Trigonal Zn6SeTe5 from first principles

The starting structure is that of ZnTe (P6_3mc), with 1/6 of the Te replaced by Se in one ordered arrangement.

The geometry is from r2SCAN (our DFT code, 500 eV cutoff) under symmetry constraints. Single-point runs followed with the hybrid HSE06 (VASP). Values from PBEsol (our DFT code) and the machine-learned potential MACE-MPA-0+D3(BJ) follow a separate relaxation.

Computing times, on virtual CPUs of a shared Intel Xeon server
Method | k-points | One run
r2SCAN (our DFT code) | 4×4×4 | 3.7 min on 1 CPU
PBEsol (our DFT code) | 4×4×4 | 1.7 min on 1 CPU
r2SCAN+D3(BJ) (our DFT code) | 4×4×4 | 1.7 min on 1 CPU
DD-PBE0 (our DFT code) | 3×3×3 | 2.4 min on 2 CPUs
HSE06 (VASP) | 2×2×2 | not given
MACE-MPA-0+D3(BJ) | n/a | under 1 s on 1 CPU
One run is the wall time to compute the 12-atom cell from scratch, at fixed geometry with those k-points, plus any analysis of its bands, orbitals and charges, which differs between methods. One run of DD-PBE0 (our DFT code) leaves out the run for its permittivity. Semilocal runs correct the energies, forces and stresses of HSE06 (VASP) for a coarse k-mesh, and a single run's time leaves them out.

Spin-orbit coupling is left out of the properties listed below, though the crystal holds Te. The HSE06 k-mesh is coarse, which can put its gap about 0.05 eV off.

Property | r2SCAN | HSE06 | PBEsol | MACE-MPA-0+D3(BJ)
Band gap (eV) | 1.58 | 2.04 | 1.05 | n/a
Formation energy (eV/atom) | −0.596 | n/a | −0.431 | −0.425
Volume per atom (Å³) | 27.56 | n/a | 26.92 | 27.56
Mean static permittivity | 10.2 | n/a | n/a | n/a
Bulk modulus (GPa) | n/a | n/a | 52 | 52
Harmonic-mean electron mass (m_e) | 0.130 | 0.135 | 0.095 | n/a
Harmonic-mean hole mass (m_e) | 0.28 | 0.30 | 0.22 | n/a

In r2SCAN the gap is direct; the valence edge is mainly Te p.

At 0 K, r2SCAN finds no imaginary vibration at the zone centre.

data_Zn6SeTe5
_symmetry_space_group_name_H-M 'R3'
_symmetry_Int_Tables_number 146
_cell_length_a 7.378
_cell_length_b 7.378
_cell_length_c 21.044
_cell_angle_alpha 90
_cell_angle_beta 90
_cell_angle_gamma 120
loop_
_atom_site_label
_atom_site_fract_x
_atom_site_fract_y
_atom_site_fract_z
Zn1 0 0 0.9945
Zn2 0.3479 0.3299 0.1682
Zn3 0 0 0.664
Zn4 0 0 0.3356
Se1 0 0 0.8755
Te1 0.3333 0.3292 0.0421
Te2 0 0 0.5395
Te3 0 0 0.2101